Computed properties of AuVO3 (R-3)

AuVO3 was built from CuVO3 (R-3) by replacing Cu by Au.

How was it computed?
The geometry is from HSE06 (VASP, 520 eV cutoff) under symmetry constraints. Values from r2SCAN (VASP) and LDA+U (GPAW; U = 5.0 eV on Cu 3d, U = 3.25 eV on V 3d) follow a separate relaxation.

Computing times, on virtual CPUs of a shared Intel Xeon server
Method | k-points | One run
HSE06 (VASP) | 3×3×3 | not given
r2SCAN (VASP) | 6×6×6 | not given
LDA+U (GPAW) | 6×6×6 | 3.2 min on 4 CPUs
SCAN (VASP) | 6×6×6 | not given
r2SCANh (VASP) | 3×3×3 | not given
One run is the wall time to compute the 10-atom cell from scratch, at fixed geometry with those k-points, plus any analysis of its bands, orbitals and charges, which differs between methods. Semilocal runs correct the energies, forces and stresses of HSE06 (VASP) and r2SCANh (VASP) for a coarse k-mesh, and a single run's time leaves them out.

A machine-learned potential finds that this structure, once disturbed, distorts and gains at least 178 meV per atom. Optical values are for the mean permittivity over polarisations, from direct transitions, broadened by 0.1 eV or more, and lack excitons, local fields and phonons. They have a k-mesh of their own (12×12×12), which can leave them a few per cent off. For HSE06 they come from its own bands, often on a coarser mesh. The onset of absorption is not the band gap. In tests on known crystals, it was typically 23% too low in PBEsol and 8% too low in r2SCAN, but 9% too high with the hybrid HSE06. In tests on transparent crystals, the index at 589 nm was typically 11% too high in PBEsol and 6% too high in r2SCAN, and 3 or 4% off with the hybrid HSE06. The HSE06 k-mesh is coarse, which can put its gap about 0.05 eV off.

Where are the atoms?
The crystal is trigonal (R-3). Its primitive cell in fractional coordinates:
a, b, c = 6.426, 6.426, 6.426 Å; α, β, γ = 45.48°, 45.48°, 45.48°
O 0.4468 0.6787 0.0589
O 0.5532 0.3213 0.9411
O 0.6787 0.0589 0.4468
O 0.3213 0.9411 0.5532
O 0.0589 0.4468 0.6787
O 0.9411 0.5532 0.3213
V 0.649 0.649 0.649
V 0.351 0.351 0.351
Au 0.8547 0.8547 0.8547
Au 0.1453 0.1453 0.1453

What does the calculation predict?
Property | HSE06 | r2SCAN | LDA+U
Band gap (eV) | 1.58 | 0.69 | n/a
Formation energy (eV/atom) | −1.408 | −1.567 | n/a
Volume per atom (Å³) | 12.29 | 12.14 | 11.61
Onset of strong absorption (10 per μm), in eV | 2.53 | 1.48 | n/a
Reflectance at 589 nm (%) | 24.8 | 38.7 | n/a
Refractive index at 589 nm | 2.98 | 3.64 | n/a

In HSE06 the gap is direct; the valence edge is mainly Au d and O p; the conduction edge is mainly V d and Au s.

What is known of its stability?
At 0 K, PBEsol in the program VASP finds it unstable against strain.